InGa2BAs3P (Cm)

InGa2BAs3P was built from InGa2BAs4 (Cm; itself made from GaAs by substitution) by replacing 25% of the As by P in an ordered pattern.

The geometry is from r2SCAN (our DFT code, 500 eV cutoff) under symmetry constraints. Values from the hybrid HSE06 (our DFT code) and PBEsol (our DFT code) follow a separate relaxation.

Computing times, on virtual CPUs of a shared AMD EPYC server
Method | k-points | One run
r2SCAN (our DFT code) | 7×7×4 | 1.9 min on 1 CPU
PBEsol (our DFT code) | 7×7×4 | 63 s on 1 CPU
MS1 (VASP) | 7×7×4 | not given
HSE06 (our DFT code) | 4×4×3 | 1.8 min on 1 CPU
HSEsol+SOC (our DFT code) | 4×4×3 | 3.5 min on 8 CPUs
One run is the wall time to compute the 8-atom cell from scratch, at fixed geometry with those k-points, plus any analysis of its bands, orbitals and charges, which differs between methods. Semilocal runs correct the energies, forces and stresses of HSE06 (our DFT code) and HSEsol+SOC (our DFT code) for a coarse k-mesh, and a single run's time leaves them out.

The formation energy's elemental references include orthorhombic P. The HSE06 k-mesh is coarse, which can put its gap about 0.05 eV off.

The crystal is monoclinic (Cm). Its primitive cell in JSON:
{"lattice_angstrom": [[6.5003, -1.9424, 0.0389], [6.5003, 1.9424, 0.0389], [-1.1415, 0.0, 6.6553]], "species": ["B", "Ga", "Ga", "P", "As", "As", "As", "In"], "fractional": [[0.7479, 0.7479, 0.2596], [0.0012, 0.0012, 0.0148], [0.252, 0.252, 0.7415], [0.701, 0.701, 0.5309], [0.4412, 0.4412, 0.8261], [0.1931, 0.1931, 0.0934], [0.9095, 0.9095, 0.2943], [0.5041, 0.5041, 0.4894]]}

At 0 K, r2SCAN finds no imaginary vibration at the zone centre. Its r2SCAN energy of mixing from InGa2BAs4 and InGa2BP4 in the Cm structure is +10 meV/atom.

Band gap (eV): r2SCAN gives 0.33, HSE06 gives 0.70, PBEsol gives 0.06
Formation energy (eV/atom): r2SCAN gives −0.197, HSE06 gives −0.186, PBEsol gives −0.079
Volume per atom (Å³): r2SCAN gives 21.03, HSE06 gives 21.03, PBEsol gives 20.80
Bulk modulus (GPa): PBEsol gives 76

In r2SCAN the gap is direct; the valence edge is mainly As p.